Relaxed structures: ScAlTiO5

In ScAlTiO5, one O atom in 30 (site 4 of 5) was replaced by N, F or S. All runs used one cell of 48 atoms, in which the atoms and the lattice relaxed.

ScAlTiO5 (Cmc21), relaxed in HSE06:
{"group": "Cmc2_1", "cell": {"a": 3.754, "b": 9.835, "c": 9.747}, "sites": [["Al", "4a", 0, 0.3536, 0.9381], ["O", "4a", 0, 0.1901, 0.422], ["O", "4a", 0, 0.1988, 0.0769], ["O", "4a", 0, 0.248, 0.7645], ["O", "4a", 0, 0.4397, 0.1078], ["O", "4a", 0, 0.4653, 0.3709], ["Sc", "4a", 0, 0.364, 0.5651], ["Ti", "4a", 0, 0.3201, 0.2547]]}

ScAlTiO5 (Cmc21), relaxed in PBEsol:
{"group": "Cmc2_1", "cell": {"a": 3.755, "b": 9.842, "c": 9.745}, "sites": [["Al", "4a", 0, 0.3545, 0.9382], ["O", "4a", 0, 0.1886, 0.4223], ["O", "4a", 0, 0.1997, 0.0759], ["O", "4a", 0, 0.2496, 0.7641], ["O", "4a", 0, 0.4411, 0.1085], ["O", "4a", 0, 0.4645, 0.3713], ["Sc", "4a", 0, 0.3631, 0.565], ["Ti", "4a", 0, 0.3188, 0.2547]]}

ScAlTiO5 (Cmc21), relaxed in r2SCAN:
{"group": "Cmc2_1", "cell": {"a": 3.759, "b": 9.854, "c": 9.769}, "sites": [["Al", "4a", 0, 0.3537, 0.9381], ["O", "4a", 0, 0.189, 0.4225], ["O", "4a", 0, 0.1989, 0.0757], ["O", "4a", 0, 0.249, 0.7647], ["O", "4a", 0, 0.4398, 0.1077], ["O", "4a", 0, 0.4656, 0.3711], ["Sc", "4a", 0, 0.3641, 0.5654], ["Ti", "4a", 0, 0.3196, 0.2549]]}

ScAlTiO5 (Cmc21), relaxed in r2SCAN+rVV10:
{"group": "Cmc2_1", "cell": {"a": 3.752, "b": 9.836, "c": 9.748}, "sites": [["Al", "4a", 0, 0.354, 0.938], ["O", "4a", 0, 0.1885, 0.4226], ["O", "4a", 0, 0.1987, 0.0757], ["O", "4a", 0, 0.2492, 0.7646], ["O", "4a", 0, 0.4398, 0.1078], ["O", "4a", 0, 0.4655, 0.371], ["Sc", "4a", 0, 0.3642, 0.5654], ["Ti", "4a", 0, 0.3192, 0.2549]]}

N substituting for O (site 4 of 5) in ScAlTiO5 (Cmc21), 1 in 30, spin-polarized, relaxed in HSE06:
48
Lattice="5.6273 -4.9327 0.0131 -5.6273 -4.9327 0.0131 0 0.0261 -9.7739" pbc="T T T"
Al 0.003 -3.458 -9.165
Al 3.748 -3.458 -9.165
Al -3.752 -3.392 -9.195
O -0.006 -7.941 -8.997
O 1.876 -3.053 -9.015
O -1.87 -3.008 -9.01
O -0.02 -5.239 -8.498
O 3.771 -5.239 -8.498
N -3.752 -5.185 -8.438
O -1.882 -7.36 -7.453
O 1.876 -7.276 -7.459
O 0.006 -2.428 -7.466
Ti 0.003 -6.667 -7.363
Ti -1.879 -1.735 -7.376
Ti 1.876 -1.824 -7.332
O -3.752 -5.567 -5.869
O -0.031 -5.518 -5.917
O 3.782 -5.518 -5.917
O -1.886 -2.963 -5.651
O 0.01 -7.896 -5.637
Sc -3.752 -3.62 -5.558
O 1.876 -3.007 -5.621
Sc -0.014 -3.588 -5.504
Sc 3.765 -3.588 -5.504
Al 0.008 -6.377 -4.268
Al 3.744 -6.377 -4.268
Al -3.752 -6.384 -4.238
O -1.868 -6.82 -4.097
O 1.876 -6.808 -4.122
O -0.008 -1.887 -4.11
O -3.752 -4.581 -3.622
O -0.004 -4.588 -3.611
O 3.756 -4.588 -3.611
O 0.004 -7.411 -2.564
O -1.88 -2.478 -2.577
O 1.876 -2.489 -2.584
Ti -1.87 -8.092 -2.469
Ti 1.876 -8.093 -2.487
Ti -0.006 -3.159 -2.482
O -3.752 -4.321 -1.067
O -0.013 -4.331 -1.044
O 3.764 -4.331 -1.044
O -1.88 -6.889 -0.733
O 1.876 -6.874 -0.717
O 0.004 -1.956 -0.746
Sc -3.752 -6.262 -0.626
Sc -0.007 -6.26 -0.623
Sc 3.758 -6.26 -0.623

N substituting for O (site 4 of 5) in ScAlTiO5 (Cmc21), 1 in 30, spin-polarized, relaxed in PBEsol:
48
Lattice="5.647 -4.9339 -0.0001 -5.647 -4.9339 -0.0001 0 -0.0001 -9.7183" pbc="T T T"
Al -3.765 -3.462 -9.115
Al -0.029 -3.497 -9.115
Al 3.794 -3.497 -9.115
O 0.007 -7.971 -8.982
O 1.882 -3.061 -8.979
O -1.889 -3.037 -8.982
O -0.014 -5.282 -8.472
O 3.778 -5.282 -8.472
N -3.765 -5.244 -8.358
O -1.86 -7.46 -7.416
O 1.882 -7.351 -7.419
O -0.023 -2.526 -7.416
Ti -0.008 -6.717 -7.336
Ti 1.882 -1.88 -7.345
Ti -1.874 -1.783 -7.336
O -3.765 -5.501 -5.978
O -0.007 -5.512 -5.911
O 3.772 -5.512 -5.911
O 0.004 -7.89 -5.581
O -1.887 -2.956 -5.581
Sc -3.765 -3.581 -5.514
Sc -0.01 -3.586 -5.487
Sc 3.774 -3.586 -5.487
O 1.882 -2.956 -5.548
Al -3.765 -6.376 -4.272
Al 0.001 -6.373 -4.258
Al 3.763 -6.373 -4.258
O -1.882 -6.79 -4.101
O 1.882 -6.799 -4.095
O 0 -1.856 -4.101
O -3.765 -4.594 -3.628
O 0.002 -4.588 -3.599
O 3.763 -4.588 -3.599
O 0.002 -7.417 -2.572
O -1.885 -2.483 -2.572
O 1.882 -2.466 -2.557
Ti -1.878 -8.077 -2.476
Ti 1.882 -8.087 -2.482
Ti -0.004 -3.143 -2.475
O -3.765 -4.368 -1.046
O -0.005 -4.345 -1.049
O 3.77 -4.345 -1.049
O 1.882 -6.905 -0.759
O -1.879 -6.901 -0.749
Sc -3.765 -6.298 -0.656
O -0.003 -1.967 -0.749
Sc -0.001 -6.278 -0.643
Sc 3.766 -6.278 -0.643

N substituting for O (site 4 of 5) in ScAlTiO5 (Cmc21), 1 in 30, spin-polarized, relaxed in r2SCAN:
48
Lattice="5.634 -4.9417 0.0139 -5.634 -4.9417 0.0139 0 0.0275 -9.7948" pbc="T T T"
Al 0.004 -3.464 -9.184
Al 3.752 -3.464 -9.184
Al -3.756 -3.399 -9.214
O -0.006 -7.967 -9.019
O 1.878 -3.07 -9.039
O -1.872 -3.026 -9.033
N -3.756 -5.19 -8.456
O -0.021 -5.244 -8.517
O 3.777 -5.244 -8.517
O -1.885 -7.381 -7.47
O 1.878 -7.296 -7.476
O 0.007 -2.439 -7.484
Ti 0.002 -6.681 -7.379
Ti 1.878 -1.826 -7.353
Ti -1.88 -1.74 -7.393
O -3.756 -5.577 -5.878
O -0.032 -5.526 -5.927
O 3.788 -5.526 -5.927
O -1.888 -2.968 -5.651
O 0.01 -7.91 -5.637
Sc -3.756 -3.627 -5.577
O 1.878 -3.011 -5.619
Sc -0.013 -3.593 -5.519
Sc 3.769 -3.593 -5.519
Al 0.008 -6.387 -4.276
Al 3.748 -6.387 -4.276
Al -3.756 -6.395 -4.246
O -1.87 -6.821 -4.11
O 1.878 -6.808 -4.136
O -0.008 -1.879 -4.123
O -3.756 -4.592 -3.631
O -0.004 -4.6 -3.62
O 3.76 -4.6 -3.62
O 0.004 -7.414 -2.57
O -1.882 -2.472 -2.584
O 1.878 -2.484 -2.589
Ti -1.872 -8.102 -2.475
Ti 1.878 -8.103 -2.494
Ti -0.006 -3.161 -2.489
O -3.756 -4.329 -1.067
O -0.015 -4.34 -1.045
O 3.771 -4.34 -1.045
O -1.882 -6.902 -0.719
O 1.878 -6.886 -0.706
O 0.004 -1.96 -0.733
Sc -3.756 -6.272 -0.628
Sc -0.006 -6.271 -0.627
Sc 3.762 -6.271 -0.627

N substituting for O (site 4 of 5) in ScAlTiO5 (Cmc21), 1 in 30, spin-polarized, relaxed in r2SCAN+rVV10:
48
Lattice="5.6243 -4.9329 0.0146 -5.6243 -4.9329 0.0146 0 0.0289 -9.7735" pbc="T T T"
Al 0.004 -3.459 -9.162
Al 3.746 -3.459 -9.162
Al -3.75 -3.394 -9.192
O -0.005 -7.957 -9
O 1.875 -3.068 -9.021
O -1.87 -3.024 -9.015
O -0.019 -5.234 -8.497
O 3.769 -5.234 -8.497
N -3.75 -5.18 -8.433
O -1.88 -7.369 -7.452
O 1.875 -7.283 -7.458
O 0.005 -2.436 -7.467
Ti 0.002 -6.673 -7.362
Ti -1.877 -1.74 -7.376
Ti 1.875 -1.827 -7.336
O -3.75 -5.569 -5.864
O -0.036 -5.516 -5.915
O 3.786 -5.516 -5.915
O 0.011 -7.896 -5.625
Sc -3.75 -3.623 -5.568
O -1.885 -2.963 -5.639
O 1.875 -3.009 -5.608
Sc -0.014 -3.587 -5.507
Sc 3.763 -3.587 -5.507
Al 0.008 -6.372 -4.265
Al 3.742 -6.372 -4.265
Al -3.75 -6.38 -4.232
O -1.868 -6.804 -4.1
O 1.875 -6.791 -4.128
O -0.007 -1.871 -4.115
O -3.75 -4.582 -3.623
O -0.004 -4.59 -3.611
O 3.753 -4.59 -3.611
O 0.004 -7.398 -2.562
O -1.878 -2.465 -2.577
O 1.875 -2.478 -2.581
Ti -1.869 -8.083 -2.468
Ti 1.875 -8.083 -2.488
Ti -0.006 -3.151 -2.482
O -3.75 -4.321 -1.066
O -0.016 -4.332 -1.044
O 3.766 -4.332 -1.044
O -1.879 -6.888 -0.715
O 1.875 -6.871 -0.706
O 0.004 -1.955 -0.73
Sc -3.75 -6.259 -0.625
Sc -0.006 -6.258 -0.625
Sc 3.756 -6.258 -0.625

F substituting for O (site 4 of 5) in ScAlTiO5 (Cmc21), 1 in 30, spin-polarized, relaxed in HSE06:
48
Lattice="5.6627 -4.9193 0.0041 -5.6627 -4.9193 0.0041 0 0.0082 -9.7561" pbc="T T T"
Al -3.775 -3.35 -9.219
Al -0.015 -3.46 -9.141
Al 3.79 -3.46 -9.141
O 0.027 -7.946 -9.037
O -1.914 -3.026 -9.041
O 1.888 -2.993 -9.003
O -0.012 -5.26 -8.5
O 3.787 -5.26 -8.5
F -3.775 -5.131 -8.529
O 1.888 -7.367 -7.464
O -0.085 -2.514 -7.453
O -1.803 -7.433 -7.449
Ti -0.002 -6.696 -7.362
Ti -1.885 -1.776 -7.366
Ti 1.888 -1.912 -7.25
O -3.775 -5.508 -5.924
O -0.01 -5.514 -5.927
O 3.785 -5.514 -5.927
O 0.017 -7.875 -5.58
O -1.905 -2.955 -5.584
Sc -3.775 -3.59 -5.506
Sc -0.026 -3.588 -5.509
Sc 3.801 -3.588 -5.509
O 1.888 -3.023 -5.544
Al -3.775 -6.367 -4.273
Al 0.001 -6.368 -4.273
Al 3.774 -6.368 -4.273
O -1.888 -6.791 -4.104
O 1.888 -6.78 -4.09
O 0.001 -1.871 -4.108
O -3.775 -4.581 -3.603
O -0.015 -4.583 -3.605
O 3.79 -4.583 -3.605
O -0.002 -7.403 -2.573
O -1.885 -2.484 -2.577
O 1.888 -2.469 -2.567
Ti -1.877 -8.067 -2.487
Ti 1.888 -8.062 -2.491
Ti -0.01 -3.148 -2.491
O -3.775 -4.318 -1.041
O 0.006 -4.301 -1.04
O 3.769 -4.301 -1.04
O 1.888 -6.838 -0.767
O -1.889 -6.844 -0.743
Sc -3.775 -6.271 -0.696
O 0.001 -1.925 -0.747
Sc -0.01 -6.236 -0.645
Sc 3.785 -6.236 -0.645

F substituting for O (site 4 of 5) in ScAlTiO5 (Cmc21), 1 in 30, spin-polarized, relaxed in PBEsol:
48
Lattice="5.6548 -4.9237 0.0045 -5.6548 -4.9237 0.0045 0 0.0089 -9.7484" pbc="T T T"
Al -3.77 -3.374 -9.2
Al -0.009 -3.472 -9.139
Al 3.779 -3.472 -9.139
O 0.012 -7.977 -9.021
O -1.897 -3.053 -9.025
O 1.885 -3.001 -8.99
O -0.003 -5.261 -8.496
O 3.773 -5.261 -8.496
F -3.77 -5.19 -8.516
O 1.885 -7.404 -7.459
O -1.847 -7.42 -7.433
Ti -0.004 -6.714 -7.354
O -0.038 -2.497 -7.437
Ti -1.881 -1.79 -7.359
Ti 1.885 -1.945 -7.231
O -3.77 -5.513 -5.959
O -0.015 -5.503 -5.921
O 3.785 -5.503 -5.921
O 0.016 -7.876 -5.57
O -1.901 -2.952 -5.574
O 1.885 -3.015 -5.565
Sc -3.77 -3.581 -5.508
Sc -0.032 -3.59 -5.503
Sc 3.802 -3.59 -5.503
Al -3.77 -6.352 -4.262
Al -0.002 -6.359 -4.269
Al 3.772 -6.359 -4.269
O -1.894 -6.779 -4.111
O 1.885 -6.774 -4.094
O 0.009 -1.856 -4.116
O -3.77 -4.576 -3.619
O -0.016 -4.577 -3.606
O 3.786 -4.577 -3.606
O -0.004 -7.39 -2.568
O -1.881 -2.466 -2.572
O 1.885 -2.449 -2.564
Ti -1.874 -8.058 -2.482
Ti 1.885 -8.052 -2.487
Ti -0.011 -3.135 -2.487
O -3.77 -4.338 -1.04
O 0.024 -4.32 -1.05
O 3.746 -4.32 -1.05
O 1.885 -6.861 -0.75
O -1.886 -6.862 -0.728
Sc -3.77 -6.281 -0.697
O 0.001 -1.938 -0.733
Sc -0.008 -6.247 -0.633
Sc 3.778 -6.247 -0.633

F substituting for O (site 4 of 5) in ScAlTiO5 (Cmc21), 1 in 30, spin-polarized, relaxed in r2SCAN:
48
Lattice="5.6669 -4.9266 0.0033 -5.6669 -4.9266 0.0033 0 0.0065 -9.774" pbc="T T T"
Al -0.015 -3.468 -9.161
Al 3.793 -3.468 -9.161
Al -3.778 -3.37 -9.23
O 0.022 -7.977 -9.057
O -1.911 -3.05 -9.06
O 1.889 -3.009 -9.017
O -0.008 -5.262 -8.519
O 3.786 -5.262 -8.519
F -3.778 -5.155 -8.546
O -1.82 -7.439 -7.464
O 1.889 -7.399 -7.482
O -0.069 -2.512 -7.467
Ti -0.003 -6.711 -7.378
Ti -1.886 -1.784 -7.381
Ti 1.889 -1.933 -7.261
O -3.778 -5.521 -5.954
O -0.008 -5.519 -5.935
O 3.786 -5.519 -5.935
O 0.017 -7.887 -5.579
O -1.906 -2.96 -5.582
O 1.889 -3.023 -5.55
Sc -3.778 -3.595 -5.525
Sc -0.027 -3.594 -5.524
Sc 3.805 -3.594 -5.524
Al -3.778 -6.371 -4.28
Al 0.001 -6.374 -4.281
Al 3.777 -6.374 -4.281
O -1.892 -6.787 -4.119
O 1.889 -6.78 -4.103
O 0.003 -1.86 -4.123
O -3.778 -4.591 -3.621
O -0.014 -4.592 -3.614
O 3.792 -4.592 -3.614
O -0.003 -7.405 -2.581
O -1.886 -2.478 -2.584
O 1.889 -2.462 -2.574
Ti -1.879 -8.074 -2.495
Ti 1.889 -8.07 -2.499
Ti -0.01 -3.148 -2.498
O -3.778 -4.329 -1.044
O 0.014 -4.309 -1.044
O 3.764 -4.309 -1.044
O 1.889 -6.855 -0.757
O -1.89 -6.856 -0.73
Sc -3.778 -6.279 -0.697
O 0.001 -1.929 -0.733
Sc -0.008 -6.245 -0.646
Sc 3.786 -6.245 -0.646

F substituting for O (site 4 of 5) in ScAlTiO5 (Cmc21), 1 in 30, spin-polarized, relaxed in r2SCAN+rVV10:
48
Lattice="5.6566 -4.9167 0.0023 -5.6566 -4.9167 0.0023 0 0.0045 -9.7523" pbc="T T T"
Al -3.771 -3.368 -9.208
Al -0.014 -3.465 -9.14
Al 3.785 -3.465 -9.14
O 0.021 -7.968 -9.039
O -1.907 -3.052 -9.041
O 1.886 -3.01 -8.999
O -0.007 -5.254 -8.501
O 3.778 -5.254 -8.501
F -3.771 -5.152 -8.526
O 1.886 -7.389 -7.466
O -0.067 -2.508 -7.451
O -1.818 -7.425 -7.449
Ti -0.003 -6.703 -7.362
Ti -1.882 -1.786 -7.364
Ti 1.886 -1.932 -7.246
O -3.771 -5.51 -5.945
O -0.007 -5.509 -5.925
O 3.778 -5.509 -5.925
O 0.017 -7.873 -5.567
O -1.902 -2.956 -5.57
Sc -3.771 -3.589 -5.513
Sc -0.027 -3.589 -5.513
Sc 3.798 -3.589 -5.513
O 1.886 -3.019 -5.534
Al -3.771 -6.357 -4.272
Al 0.001 -6.359 -4.272
Al 3.77 -6.359 -4.272
O -1.888 -6.768 -4.113
O 1.886 -6.762 -4.096
O 0.003 -1.852 -4.115
O -3.771 -4.582 -3.613
O -0.015 -4.582 -3.607
O 3.786 -4.582 -3.607
O -0.002 -7.389 -2.575
O -1.883 -2.472 -2.577
O 1.886 -2.456 -2.569
Ti -1.876 -8.054 -2.491
Ti 1.886 -8.05 -2.495
Ti -0.009 -3.138 -2.493
O -3.771 -4.321 -1.042
O 0.016 -4.3 -1.045
O 3.755 -4.3 -1.045
O 1.886 -6.84 -0.757
O -1.886 -6.841 -0.73
Sc -3.771 -6.266 -0.695
O 0.001 -1.924 -0.732
Sc -0.008 -6.232 -0.647
Sc 3.779 -6.232 -0.647

S substituting for O (site 4 of 5) in ScAlTiO5 (Cmc21), 1 in 30, relaxed in HSE06:
48
Lattice="5.5918 -5.0051 0.0885 -5.5918 -5.0051 0.0885 0 0.1757 -9.8507" pbc="T T T"
Al 1.864 -8.055 -9.273
Al -0.033 -3.324 -9.18
Al 3.76 -3.324 -9.18
O -0.003 -7.764 -9.051
O -1.861 -2.759 -9.14
O 1.864 -2.9 -9.045
O -0.077 -5.122 -8.492
O 3.804 -5.122 -8.492
S -3.728 -4.921 -8.1
O 1.864 -7.009 -7.511
O -0.06 -2.456 -7.457
Ti -1.865 -1.553 -7.466
O -1.804 -7.461 -7.369
Ti 0.001 -6.558 -7.378
Ti 1.864 -2.057 -7.223
O 1.864 -3.386 -5.914
O -0.189 -5.575 -5.846
O 3.917 -5.575 -5.846
O -3.728 -5.89 -5.67
Sc -3.728 -3.854 -5.657
O -1.961 -2.967 -5.596
O 0.097 -7.972 -5.508
Sc -0.091 -3.627 -5.485
Sc 3.819 -3.627 -5.485
Al 0.022 -6.46 -4.217
Al 3.706 -6.46 -4.217
O 0.035 -1.952 -4.098
O -1.899 -6.957 -4.009
O 1.864 -6.8 -3.962
Al -3.728 -6.371 -3.964
O -3.728 -4.574 -3.596
O -0.02 -4.631 -3.559
O 3.747 -4.631 -3.559
O -1.847 -2.473 -2.566
O -0.017 -7.478 -2.478
O 1.864 -2.467 -2.517
Ti -1.855 -8.192 -2.358
Ti 1.864 -8.112 -2.418
Ti -0.008 -3.187 -2.447
O -3.728 -4.295 -1.036
O -0.031 -4.328 -0.972
O 3.758 -4.328 -0.972
O 0.032 -1.925 -0.756
O -1.896 -6.93 -0.668
O 1.864 -6.853 -0.702
Sc -0.05 -6.263 -0.575
Sc 3.778 -6.263 -0.575
Sc -3.728 -6.246 -0.492

S substituting for O (site 4 of 5) in ScAlTiO5 (Cmc21), 1 in 30, relaxed in PBEsol:
48
Lattice="5.5964 -5.0043 0.0858 -5.5964 -5.0043 0.0858 0 0.1708 -9.8353" pbc="T T T"
Al 1.865 -8.077 -9.265
Al -0.028 -3.341 -9.17
Al 3.759 -3.341 -9.17
O -1.865 -2.788 -9.123
O -0.001 -7.793 -9.037
O 1.865 -2.922 -9.037
O -0.067 -5.141 -8.482
O 3.798 -5.141 -8.482
S -3.731 -4.945 -8.1
O 1.865 -7.05 -7.475
O -1.809 -7.481 -7.354
Ti 0 -6.586 -7.355
O -0.057 -2.477 -7.439
Ti -1.865 -1.581 -7.44
Ti 1.865 -2.059 -7.214
O -0.207 -5.554 -5.845
O 3.938 -5.554 -5.845
O 1.865 -3.351 -5.844
O -3.731 -5.858 -5.681
Sc -3.731 -3.822 -5.673
O -1.958 -2.946 -5.606
O 0.093 -7.95 -5.52
Sc -0.091 -3.614 -5.478
Sc 3.822 -3.614 -5.478
Al 0.013 -6.443 -4.212
Al 3.718 -6.443 -4.212
O 0.031 -1.934 -4.097
O -1.897 -6.938 -4.011
O 1.865 -6.788 -3.979
Al -3.731 -6.369 -3.977
O -3.731 -4.559 -3.613
O -0.019 -4.624 -3.559
O 3.75 -4.624 -3.559
O -1.847 -2.456 -2.563
O -0.018 -7.46 -2.477
O 1.865 -2.454 -2.51
Ti -1.857 -8.181 -2.356
Ti 1.865 -8.101 -2.428
Ti -0.009 -3.176 -2.442
O -3.731 -4.313 -1.052
O -0.037 -4.348 -0.982
O 3.768 -4.348 -0.982
O -1.896 -6.95 -0.65
O 1.865 -6.858 -0.698
O 0.031 -1.946 -0.736
Sc -0.049 -6.278 -0.568
Sc 3.78 -6.278 -0.568
Sc -3.731 -6.257 -0.5

S substituting for O (site 4 of 5) in ScAlTiO5 (Cmc21), 1 in 30, relaxed in r2SCAN:
48
Lattice="5.5976 -5.0143 0.0885 -5.5976 -5.0143 0.0885 0 0.1757 -9.8729" pbc="T T T"
Al 1.866 -8.074 -9.296
Al -0.033 -3.33 -9.203
Al 3.765 -3.33 -9.203
O -1.867 -2.773 -9.164
O 0.001 -7.788 -9.076
O 1.866 -2.92 -9.071
O -0.076 -5.126 -8.513
O 3.808 -5.126 -8.513
S -3.732 -4.935 -8.122
O 1.866 -7.034 -7.516
O -0.064 -2.469 -7.476
Ti -1.865 -1.556 -7.482
O -1.802 -7.483 -7.387
Ti -0.001 -6.571 -7.393
Ti 1.866 -2.066 -7.241
O -0.209 -5.585 -5.856
O 3.94 -5.585 -5.856
O 1.866 -3.409 -5.927
O -3.732 -5.906 -5.682
Sc -3.732 -3.862 -5.686
O -1.965 -2.969 -5.597
O 0.099 -7.984 -5.509
Sc -0.093 -3.634 -5.501
Sc 3.824 -3.634 -5.501
Al 0.018 -6.469 -4.225
Al 3.714 -6.469 -4.225
O 0.04 -1.948 -4.111
O -1.905 -6.962 -4.023
O 1.866 -6.793 -3.976
Al -3.732 -6.377 -3.97
O -3.732 -4.579 -3.612
O -0.021 -4.644 -3.569
O 3.752 -4.644 -3.569
O -1.846 -2.465 -2.575
O -0.02 -7.479 -2.487
Ti -0.008 -3.191 -2.453
O 1.866 -2.461 -2.517
Ti -1.858 -8.205 -2.365
Ti 1.866 -8.119 -2.431
O -3.732 -4.304 -1.042
O -0.036 -4.338 -0.975
O 3.768 -4.338 -0.975
O -1.897 -6.948 -0.652
O 1.866 -6.864 -0.697
O 0.031 -1.933 -0.741
Sc -0.05 -6.275 -0.578
Sc 3.781 -6.275 -0.578
Sc -3.732 -6.256 -0.496

S substituting for O (site 4 of 5) in ScAlTiO5 (Cmc21), 1 in 30, relaxed in r2SCAN+rVV10:
48
Lattice="5.5869 -5.0041 0.0864 -5.5869 -5.0041 0.0864 0 0.1718 -9.8472" pbc="T T T"
Al 1.862 -8.065 -9.277
Al -0.033 -3.334 -9.177
Al 3.758 -3.334 -9.177
O 0.002 -7.782 -9.053
O 1.862 -2.924 -9.052
O -1.864 -2.778 -9.139
O -0.073 -5.123 -8.489
O 3.798 -5.123 -8.489
S -3.725 -4.933 -8.105
O 1.862 -7.031 -7.487
O -0.063 -2.472 -7.455
Ti -1.861 -1.566 -7.453
O -1.8 -7.477 -7.368
Ti -0.002 -6.57 -7.367
Ti 1.862 -2.072 -7.225
O 1.862 -3.416 -5.911
O -0.231 -5.57 -5.843
O 3.955 -5.57 -5.843
O -3.725 -5.9 -5.674
Sc -3.725 -3.854 -5.686
O -1.963 -2.956 -5.594
O 0.101 -7.96 -5.508
Sc -0.094 -3.626 -5.487
Sc 3.818 -3.626 -5.487
Al 0.014 -6.448 -4.215
Al 3.711 -6.448 -4.215
O 0.04 -1.939 -4.101
O -1.902 -6.943 -4.015
O 1.862 -6.77 -3.974
Al -3.725 -6.361 -3.962
O -3.725 -4.564 -3.614
O -0.022 -4.634 -3.561
O 3.746 -4.634 -3.561
O -1.843 -2.456 -2.57
O -0.019 -7.46 -2.484
O 1.862 -2.454 -2.509
Ti -1.854 -8.184 -2.359
Ti 1.862 -8.096 -2.432
Ti -0.008 -3.18 -2.446
O -3.725 -4.297 -1.048
O -0.039 -4.332 -0.975
O 3.764 -4.332 -0.975
O -1.893 -6.935 -0.652
O 1.862 -6.849 -0.698
O 0.031 -1.931 -0.739
Sc -0.049 -6.263 -0.575
Sc 3.774 -6.263 -0.575
Sc -3.725 -6.244 -0.499
